Computed properties of Ni2AgIn3 (Cmmm)

Ni2AgIn3 was built from Ni2AuIn3 (Cmmm; itself made from NiIn by substitution) by replacing Au by Ag.

We optimised the atoms and lattice with plane-wave r2SCAN in VASP, keeping the symmetry. For comparison we relaxed it with PBEsol (GPAW), the machine-learned potential PET-OMat-S and LDA (VASP).

Computing times, on virtual CPUs of a shared Intel Xeon server
Method | k-points | One run
r2SCAN (VASP) | 7×7×8 | not given
r2SCAN (GPAW) | 7×7×8 | 2.6 min on 8 CPUs
PBEsol (GPAW) | 7×7×8 | 86 s on 6 CPUs
LDA (VASP) | 7×7×8 | not given
rSCAN (VASP) | 7×7×8 | not given
PET-OMat-S | n/a | under 1 s on 1 CPU
One run is the wall time to compute the 6-atom cell from scratch, at fixed geometry with those k-points, plus any analysis of its bands, orbitals and charges, which differs between methods.

The properties listed below are for a state with no moment on Ni. The density of states is a broadened average over interpolated bands, and can be 20% or more from the value at the Fermi level itself.

The crystal is orthorhombic (Cmmm). Its primitive cell in extended XYZ format, in Å:
6
Lattice="2.8038 -4.5534 0 2.8038 4.5534 0 0 0 4.4108" pbc="T T T"
Ni 1.402 -2.277 0
Ni 1.402 2.277 0
In 2.804 -1.825 2.205
In 2.804 1.825 2.205
In 0 0 0
Ag 2.804 0 0

Property | r2SCAN | PBEsol | PET-OMat-S | LDA
Formation energy (eV/atom) | −0.139 | −0.142 | −0.103 | −0.158
Volume per atom (Å³) | 18.77 | 18.32 | 19.34 | 17.78
Bulk modulus (GPa) | n/a | n/a | 85 | n/a
Density of states at E_F (states/eV per atom) | 0.49 | 0.51 | n/a | 0.49

It has no band gap in r2SCAN, and the states at the Fermi level are mainly Ni d.

At 0 K, PET-OMat-S finds no imaginary vibration in a supercell of 48 atoms.